As2S5 (Fdd2)

The starting structure is a calculated one from the Open Quantum Materials Database.

Method
HSE06: hybrid DFT (our DFT code), gave the structure
PET-OMat-S: machine-learned potential, relaxed for itself
PBEsol: plane-wave DFT (our DFT code), relaxed for itself

Computing times, on virtual CPUs of a shared Intel Xeon server
Method | k-points | One run
HSE06 (our DFT code) | 4×4×4 | 3.3 min on 6 CPUs
HSE06 (VASP) | 2×2×2 | not given
PBEsol (our DFT code) | 4×4×4 | 1.6 min on 1 CPU
r2SCAN (our DFT code) | 4×4×4 | 2 min on 2 CPUs
r2SCAN+SOC (our DFT code) | 4×4×4 | 2 min on 4 CPUs
DD-RSH-CAM+SOC (our DFT code) | 3×3×3 | 6.7 min on 8 CPUs
PET-OMat-S | n/a | under 1 s on 1 CPU
One run is the wall time to compute the 14-atom cell from scratch, at fixed geometry with those k-points, plus any analysis of its bands, orbitals and charges, which differs between methods. One run of DD-RSH-CAM+SOC (our DFT code) leaves out the run for its permittivity. Semilocal runs correct the energies, forces and stresses of HSE06 (VASP) for a coarse k-mesh, and a single run's time leaves them out.

The formation energy's elemental references include the S8 molecule.

Structure
The crystal is orthorhombic (Fdd2). Its primitive cell in extended XYZ format, in Å:
14
Lattice="-5.7405 0 3.4685 -5.7405 0 -3.4685 0 -11.5024 3.4685" pbc="T T T"
S -5.74 0 1.979
S -2.87 -5.751 0.245
S -0.56 -8.177 2.463
S -5.18 -3.325 2.463
S -2.31 -2.426 0.729
S -3.431 -9.076 0.729
S -6.495 -1.431 -1.867
S -4.986 -10.071 1.602
S -2.116 -7.182 3.336
S -3.625 -4.32 3.336
As -0.966 -10.137 3.505
As -10.514 -1.365 0.037
As -1.904 -4.386 1.771
As -3.837 -7.116 1.771

As has 3 S at 2.26 to 2.33 Å.

Properties
Formation energy (eV/atom): HSE06 gives −0.090, PET-OMat-S gives −0.079, PBEsol gives −0.074
Mean static permittivity: PBEsol gives 9.9
Bulk modulus (GPa): PBEsol gives 8
Mean electronic permittivity: PBEsol gives 6.28
Shear modulus (GPa): PBEsol gives 6

BLYP in the program VASP has no result, as it relaxes the crystal to another structure. Local-orbital PBEsol+D3(BJ) in the program SIESTA has no result, as it relaxes the crystal to another structure.

Stability
At 0 K, PBEsol finds no imaginary vibration at the zone centre, though PET-OMat-S finds almost no stiffness against one strain.